Hexagonal KGaSiO4 from first principles

This crystal was derived from KAlSiO4 (P63) by replacing Al by Ga.

r2SCAN: meta-GGA DFT (VASP), gave the structure
HSE06: hybrid DFT (VASP), at the r2SCAN geometry
PBEsol: plane-wave DFT (VASP), relaxed for itself

Computing times, on virtual CPUs of a shared Intel Xeon server
Method | k-points | One run
r2SCAN (VASP) | 5×5×3 | 3.9 min on 1 CPU
PBEsol (VASP) | 5×5×3 | 2.2 min on 1 CPU
SCAN (VASP) | 5×5×3 | 3 min on 2 CPUs
HSE06 (VASP) | 3×3×2 | 5.4 min on 8 CPUs
One run is the wall time to compute the 14-atom cell from scratch, at fixed geometry with those k-points, plus any analysis of its bands, orbitals and charges, which differs between methods.

The crystal is hexagonal (P63). Its primitive cell in POSCAR format:
KGaSiO4
1.0
5.1847 0 0
-2.5924 4.4901 0
0 0 8.9309
O Ga Si K
8 2 2 2
Direct
0.9738 0.6207 0.9901
0.3532 0.9738 0.4901
0.6207 0.6468 0.4901
0.3793 0.3532 0.9901
0.6468 0.0262 0.9901
0.0262 0.3793 0.4901
0.6667 0.3333 0.7509
0.3333 0.6667 0.2509
0.3333 0.6667 0.0467
0.6667 0.3333 0.5467
0.6667 0.3333 0.9318
0.3333 0.6667 0.4318
0 0 0.741
0 0 0.241

Ga has 4 O at 1.82 to 1.83 Å; Si has 4 O at 1.62 to 1.63 Å.

Band gap (eV): r2SCAN gives 4.63, HSE06 gives 5.83, PBEsol gives 3.96
Formation energy (eV/atom): r2SCAN gives −2.581, PBEsol gives −2.420
Volume per atom (Å³): r2SCAN gives 14.85, PBEsol gives 14.85
Harmonic-mean electron mass (m_e): r2SCAN gives 0.478, PBEsol gives 0.465
Harmonic-mean hole mass (m_e): r2SCAN gives 2.56, PBEsol gives 2.52

In r2SCAN the gap is indirect; the valence edge is mainly O p; the conduction edge is mainly O s and Ga s.

At 0 K, the machine-learned potential SevenNet-l3i5 finds it unstable, with imaginary vibration at the zone centre (down to 32i cm⁻¹).